Zn4HgSeTe4 (P1)

Zn4HgSeTe4 was modelled from Zn5STe4 (I-4; itself made from ZnTe by substitution) by replacing S by Se, then replacing 20% of the Zn by Hg in an ordered pattern.

Method
The geometry is from r2SCAN (VASP, 450 eV cutoff). Single-point runs followed with G0W0@HSE06 (VASP).

Computing times, on virtual CPUs of a shared Intel Xeon server
Method | k-points | One run
r2SCAN (VASP) | 5×5×5 | not given
r2SCAN (GPAW) | 5×5×5 | 9.9 min on 8 CPUs
MS1 (VASP) | 5×5×5 | not given
B1WC (VASP) | 3×3×3 | not given
HSE06 (VASP) | 3×3×3 | not given
G0W0@HSE06 (VASP) | 2×2×2 | not given
evGW0@r2SCAN (VASP) | 2×2×2 | not given
One run is the wall time to compute the 10-atom cell from scratch, at fixed geometry with those k-points, plus any analysis of its bands, orbitals and charges, which differs between methods.

The G0W0@HSE06 gap is rough, as its basis and k-mesh aren't fully converged. Spin-orbit coupling is left out of the properties listed below, though the crystal holds Hg and Te.

Structure
The crystal is triclinic (P1). Its primitive cell in POSCAR format:
Zn4HgSeTe4
1.0
-4.8172 4.822 3.0538
4.8166 -4.8308 3.0668
4.8332 4.8469 -3.0677
Se Hg Zn Te
1 1 4 4
Direct
0.2449 0.7406 0.5161
0.2915 0.8915 0.2062
0.9211 0.7092 0.6
0.4953 0.4994 0.9964
0.1142 0.3253 0.4114
0.6759 0.0739 0.7849
0.8224 0.5221 0.8799
0.4648 0.3781 0.308
0.0465 0.1483 0.6968
0.6735 0.9615 0.1004

Properties
Property | Method and value
Band gap (eV) | r2SCAN gives 1.17, G0W0@HSE06 gives 1.97
Formation energy (eV/atom) | r2SCAN gives −0.527
Volume per atom (Å³) | r2SCAN gives 28.55
Harmonic-mean electron mass (m_e) | r2SCAN gives 0.091

In r2SCAN the gap is direct; the valence edge is mainly Te p; the conduction edge is mainly Zn s and Te s. The self-consistent evGW0@r2SCAN in the program VASP gives a band gap of 1.85 eV. The machine-learned potential PET-OMat-S+D3(BJ) disagrees on the formation energy, giving −0.364 eV/atom. PBEsol in the program Quantum ESPRESSO disagrees on the formation energy, giving −0.373 eV/atom.

Stability
At 0 K, the machine-learned potential PET-OMat-S+D3(BJ) finds no imaginary vibration in a supercell of 80 atoms. Its r2SCAN energy of mixing from Zn5SeTe4 and Hg5SeTe4 in the I-4 structure is +5 meV/atom.